Crystal record: EuW2Fe10 (Immm)

The starting structure is that of ErMo2Fe10 (Immm), with Er replaced by Eu, and Mo replaced by W.

VASP relaxed the atoms and the lattice in PBE+U, with PBE PAW potentials (Fe_pv, Eu, W_sv), a 520 eV cutoff, Gaussian smearing of 0.1 eV, U = 6 eV on Eu f and 6×6×6 k-points along the computed cell's own vectors. The spins are collinear and spin–orbit coupling is left out, so no moment has an orbital part. An atom's moment is the part within a sphere round it, so the atoms' moments needn't add up to the cell's. In a test, such moments on V to Ni lay typically 0.2 to 0.4 μB from measured ordered moments. In a test, a search of spin orders like the one below ended with antiparallel spins for three in four known antiferromagnets, and with parallel ones for seven in eight ferromagnets.

Computing times, on virtual CPUs of a shared server
Method | k-points | Work | Runs | Total CPU time
PBE+U (VASP) | 6×6×6 | 1 cell of 13 atoms, relaxed | 6 | 55 h
A total includes any relaxation, mostly from another method's geometry, and further runs for band edges, spin states, other properties or references, whose cells and meshes can differ.

The PBE+U formation energy is against the pure elements, each relaxed by the same method, and has no fitted corrections. In a test on known compounds, such values lay typically 0.05 eV per atom from measured enthalpies, and over 0.18 in one case of ten.

Property | Method and value
Net spin moment of the 13-atom cell | PBE+U gives 11.37 μB
Formation energy | PBE+U gives 0.121 eV/atom
Volume | PBE+U gives 13.55 Å³ per atom

In PBE+U the state given has antiparallel spins that don't cancel, and no gap or one of under 0.1 eV. Its spins started with sizes of 3 μB on Fe and 7 μB on Eu. The crystal was first relaxed from a start with the spin of Eu opposed to those of the 3d metals, and one other pattern of signs was then tried at that geometry. The first state is the one given. The other had antiparallel spins that cancel, and lay 128 meV per atom of Eu or Fe above it. An order that wasn't tried may lie lower. The relaxation kept the symmetry of the atoms and their starting spins. Any distortions of under 0.02 Å were then averaged out.

As the formation energy is positive, the crystal is unstable against its elements in this method.

The crystal is orthorhombic (Immm). Its 13-atom cell in POSCAR format:
EuW2Fe10
1.0
-2.3487 4.3019 4.3574
2.3487 -4.3019 4.3574
2.3487 4.3019 -4.3574
Fe Eu W
10 1 2
Direct
0.2264 0.5 0.7264
0.7736 0.5 0.2736
0.2311 0.7311 0.5
0.7689 0.2689 0.5
0 0 0.5
0 0.5 0
0.5 0.5 0.5
0.5 0 0
0.6404 0 0.6404
0.3596 0 0.3596
0 0 0
0.644 0.644 0
0.356 0.356 0

Spin moments in μB, in the same order of atoms:
PBE+U: 2.16 2.16 1.92 1.92 1.69 1.69 1.69 1.69 2.51 2.51 −6.70 −0.41 −0.41